Relaxed structures: AuCuIn4

One point defect at a time was put into AuCuIn4: Cu vacancy; Au-on-Cu antisite; Au vacancy. The perfect cell has 24 atoms. Its lattice was held, and the atoms relaxed.

AuCuIn4 (P4/mmm), relaxed in r2SCAN+SOC:
{"group": "P4/mmm", "cell": {"a": 4.529, "c": 6.475}, "sites": [["Au", "1d", 0.5, 0.5, 0.5], ["Cu", "1a", 0, 0, 0], ["In", "4i", 0, 0.5, 0.238]]}

A neutral Cu vacancy in AuCuIn4 (P4/mmm), 24-atom cell, relaxed in r2SCAN:
{"group": "I4/mmm", "cell": {"a": 9.063, "c": 13.014}, "sites": [["Au", "8f", 0.25, 0.25, 0.25], ["Cu", "2b", 0, 0, 0.5], ["Cu", "4c", 0, 0.5, 0], ["In", "16n", 0, 0.2457, 0.1169], ["In", "16n", 0, 0.2507, 0.3811]]}

A neutral Cu vacancy in AuCuIn4 (P4/mmm), 24-atom cell, relaxed in PBEsol:
{"group": "I4/mmm", "cell": {"a": 9.017, "c": 12.924}, "sites": [["Au", "8f", 0.25, 0.25, 0.25], ["Cu", "2b", 0, 0, 0.5], ["Cu", "4c", 0, 0.5, 0], ["In", "16n", 0, 0.2453, 0.1168], ["In", "16n", 0, 0.2508, 0.381]]}

A neutral Cu vacancy in AuCuIn4 (P4/mmm), 24-atom cell, relaxed in r2SCAN+SOC:
{"group": "I4/mmm", "cell": {"a": 9.057, "c": 12.951}, "sites": [["Au", "8f", 0.25, 0.25, 0.25], ["Cu", "2b", 0, 0, 0.5], ["Cu", "4c", 0, 0.5, 0], ["In", "16n", 0, 0.2457, 0.1172], ["In", "16n", 0, 0.2506, 0.3807]]}

A neutral Au-on-Cu antisite in AuCuIn4 (P4/mmm), 24-atom cell, relaxed in r2SCAN:
{"group": "I4/mmm", "cell": {"a": 9.063, "c": 13.014}, "sites": [["Au", "2a", 0, 0, 0], ["Au", "8f", 0.25, 0.25, 0.25], ["Cu", "2b", 0, 0, 0.5], ["Cu", "4c", 0, 0.5, 0], ["In", "16n", 0, 0.2488, 0.3815], ["In", "16n", 0, 0.2581, 0.1216]]}

A neutral Au-on-Cu antisite in AuCuIn4 (P4/mmm), 24-atom cell, relaxed in PBEsol:
{"group": "I4/mmm", "cell": {"a": 9.017, "c": 12.924}, "sites": [["Au", "2a", 0, 0, 0], ["Au", "8f", 0.25, 0.25, 0.25], ["Cu", "2b", 0, 0, 0.5], ["Cu", "4c", 0, 0.5, 0], ["In", "16n", 0, 0.2488, 0.3815], ["In", "16n", 0, 0.2581, 0.1216]]}

A neutral Au-on-Cu antisite in AuCuIn4 (P4/mmm), 24-atom cell, relaxed in r2SCAN+SOC:
{"group": "I4/mmm", "cell": {"a": 9.057, "c": 12.951}, "sites": [["Au", "2a", 0, 0, 0], ["Au", "8f", 0.25, 0.25, 0.25], ["Cu", "2b", 0, 0, 0.5], ["Cu", "4c", 0, 0.5, 0], ["In", "16n", 0, 0.2489, 0.3811], ["In", "16n", 0, 0.2578, 0.1218]]}

A neutral Au vacancy in AuCuIn4 (P4/mmm), 24-atom cell, relaxed in r2SCAN:
{"group": "I4/mmm", "cell": {"a": 9.063, "c": 13.014}, "sites": [["Au", "2a", 0, 0, 0], ["Au", "4c", 0, 0.5, 0], ["Cu", "8f", 0.25, 0.25, 0.25], ["In", "16n", 0, 0.2402, 0.3745], ["In", "16n", 0, 0.2518, 0.1329]]}

A neutral Au vacancy in AuCuIn4 (P4/mmm), 24-atom cell, relaxed in PBEsol:
{"group": "I4/mmm", "cell": {"a": 9.017, "c": 12.924}, "sites": [["Au", "2a", 0, 0, 0], ["Au", "4c", 0, 0.5, 0], ["Cu", "8f", 0.25, 0.25, 0.25], ["In", "16n", 0, 0.2399, 0.3747], ["In", "16n", 0, 0.2518, 0.1329]]}

A neutral Au vacancy in AuCuIn4 (P4/mmm), 24-atom cell, relaxed in r2SCAN+SOC:
{"group": "I4/mmm", "cell": {"a": 9.057, "c": 12.951}, "sites": [["Au", "2a", 0, 0, 0], ["Au", "4c", 0, 0.5, 0], ["Cu", "8f", 0.25, 0.25, 0.25], ["In", "16n", 0, 0.2402, 0.3747], ["In", "16n", 0, 0.2517, 0.1324]]}
